Relaxed structures: Cd3Zn3Se2Te4

A uniaxial stress strained Cd3Zn3Se2Te4 along [1-100]. Positive strain is tensile. Indices refer to the conventional cell of the ordered crystal (P3m1). The atoms and the rest of the lattice relaxed, so that the only stress is the imposed one.

Cd3Zn3Se2Te4 (P3m1), +1% uniaxial strain along [1-100], relaxed in PBE (GPAW):
{"group": "Cm", "cell": {"a": 7.717, "b": 4.394, "c": 21.646, "beta": 90.3}, "sites": [["Cd", "2a", 0.1656, 0.5, 0.8348], ["Cd", "2a", 0.3323, 0, 0.1804], ["Cd", "2a", 0.499, 0.5, 0.4884], ["Se", "2a", 0.167, 0.5, 0.4483], ["Se", "2a", 0.3341, 0, 0.3036], ["Te", "2a", 0.0003, 0, 0.6199], ["Te", "2a", 0.0004, 0, 0.128], ["Te", "2a", 0.1672, 0.5, 0.9656], ["Te", "2a", 0.3337, 0, 0.7823], ["Zn", "2a", 0.1679, 0.5, 0.3339], ["Zn", "2a", 0.3328, 0, 0.6595], ["Zn", "2a", 0.4997, 0.5, 0.0052]]}

Cd3Zn3Se2Te4 (P3m1), +2% uniaxial strain along [1-100], relaxed in PBE (GPAW):
{"group": "Cm", "cell": {"a": 7.793, "b": 4.378, "c": 21.6, "beta": 90.58}, "sites": [["Cd", "2a", 0.1645, 0.5, 0.8346], ["Cd", "2a", 0.3312, 0, 0.1802], ["Cd", "2a", 0.4981, 0.5, 0.4882], ["Se", "2a", 0.1673, 0.5, 0.4485], ["Se", "2a", 0.3348, 0, 0.3037], ["Te", "2a", 0.0007, 0, 0.6201], ["Te", "2a", 0.0007, 0, 0.1282], ["Te", "2a", 0.1678, 0.5, 0.9657], ["Te", "2a", 0.3339, 0, 0.7825], ["Zn", "2a", 0.1694, 0.5, 0.3339], ["Zn", "2a", 0.3323, 0, 0.6594], ["Zn", "2a", 0.4994, 0.5, 0.0051]]}

Cd3Zn3Se2Te4 (P3m1), +3% uniaxial strain along [1-100], relaxed in PBE (GPAW):
{"group": "Cm", "cell": {"a": 7.87, "b": 4.363, "c": 21.552, "beta": 90.84}, "sites": [["Cd", "2a", 0.1631, 0.5, 0.8344], ["Cd", "2a", 0.3299, 0, 0.1799], ["Cd", "2a", 0.4973, 0.5, 0.488], ["Se", "2a", 0.1676, 0.5, 0.4487], ["Se", "2a", 0.3355, 0, 0.3037], ["Te", "2a", 0.0009, 0, 0.1284], ["Te", "2a", 0.0009, 0, 0.6202], ["Te", "2a", 0.1681, 0.5, 0.9658], ["Te", "2a", 0.334, 0, 0.7827], ["Zn", "2a", 0.1716, 0.5, 0.3339], ["Zn", "2a", 0.3319, 0, 0.6593], ["Zn", "2a", 0.4991, 0.5, 0.005]]}

Cd3Zn3Se2Te4 (P3m1), +3% uniaxial strain along [1-100], other dimensions held, relaxed in PBE (GPAW):
{"group": "Cm", "cell": {"a": 7.87, "b": 4.411, "c": 21.691, "beta": 90.0}, "sites": [["Cd", "2a", 0.1634, 0.5, 0.8343], ["Cd", "2a", 0.3299, 0, 0.1797], ["Cd", "2a", 0.4971, 0.5, 0.4881], ["Se", "2a", 0.1671, 0.5, 0.4487], ["Se", "2a", 0.335, 0, 0.3034], ["Te", "2a", 0.0007, 0, 0.1284], ["Te", "2a", 0.0013, 0, 0.6202], ["Te", "2a", 0.1683, 0.5, 0.9657], ["Te", "2a", 0.3341, 0, 0.7828], ["Zn", "2a", 0.1712, 0.5, 0.3341], ["Zn", "2a", 0.3325, 0, 0.6595], ["Zn", "2a", 0.4994, 0.5, 0.0051]]}
